Relaxed structures: Sb4S3Te3

Films of Sb4S3Te3 with (010) faces were cut to different thicknesses. Each has the bulk's composition, and bare surfaces. Indices refer to the conventional cell of the ordered crystal (C2/m). The in-plane lattice was held at the bulk's, and all atoms relaxed.

The (010) surface of Sb4S3Te3 (C2/m), 4.1 Å film, relaxed in LDA (VASP):
20
Lattice="7.0247 0.0003 0 -2.043 18.9405 0 0 0 15.0314" pbc="T T F"
Sb 0.811 1.695 6.188
Te 5.558 3.363 6.212
Te -0.576 15.577 6.212
Sb 4.171 17.246 6.188
S 3.512 0 6.336
Te -1.021 9.47 6.745
Sb 1.891 7.665 7.097
Sb 3.091 11.276 7.097
S 2.12 3.263 7.478
S 2.862 15.677 7.478
S 3.883 6.207 7.554
S 1.098 12.734 7.554
Sb 4.112 1.805 7.935
Sb 0.87 17.135 7.935
Te 0 0 8.286
S 2.491 9.47 8.695
Te 0.446 6.107 8.819
Sb 5.192 7.776 8.843
Sb -0.21 11.165 8.843
Te 4.536 12.833 8.819

The (010) surface of Sb4S3Te3 (C2/m), 8.1 Å film, relaxed in LDA (VASP):
40
Lattice="7.0247 0.0003 0 -2.043 18.9405 0 0 0 19.0939" pbc="T T F"
Sb 1.002 1.851 5.72
Sb 3.98 17.089 5.72
Te 5.694 3.473 5.825
Te -0.712 15.467 5.825
S 3.512 0 5.935
S 2.2 3.247 7.291
Sb 1.823 7.751 7.267
Te -1.021 9.47 7.329
Sb 3.159 11.19 7.267
S 2.782 15.693 7.291
S 3.794 6.199 7.432
S 1.188 12.741 7.432
Sb 4.312 1.797 7.553
Sb 0.67 17.144 7.553
Te 0 0 7.662
Te 0.428 5.963 8.9
Te 4.553 12.978 8.9
S 2.491 9.47 9.006
Sb 5.022 7.47 9.118
Sb -0.04 11.47 9.118
Sb 0.982 2 9.976
Sb 4 16.941 9.976
S 3.512 0 10.088
Te 5.575 3.508 10.194
Te -0.593 15.433 10.194
Te -1.021 9.47 11.432
Sb 1.692 7.674 11.541
Sb 3.29 11.267 11.541
S 2.209 3.271 11.662
S 2.772 15.67 11.662
Te 0 0 11.764
Sb 4.18 1.719 11.826
S 3.804 6.223 11.803
S 1.178 12.717 11.803
Sb 0.802 17.221 11.826
S 2.491 9.47 13.159
Te 0.31 5.997 13.269
Te 4.672 12.943 13.269
Sb 5.001 7.619 13.374
Sb -0.02 11.321 13.374
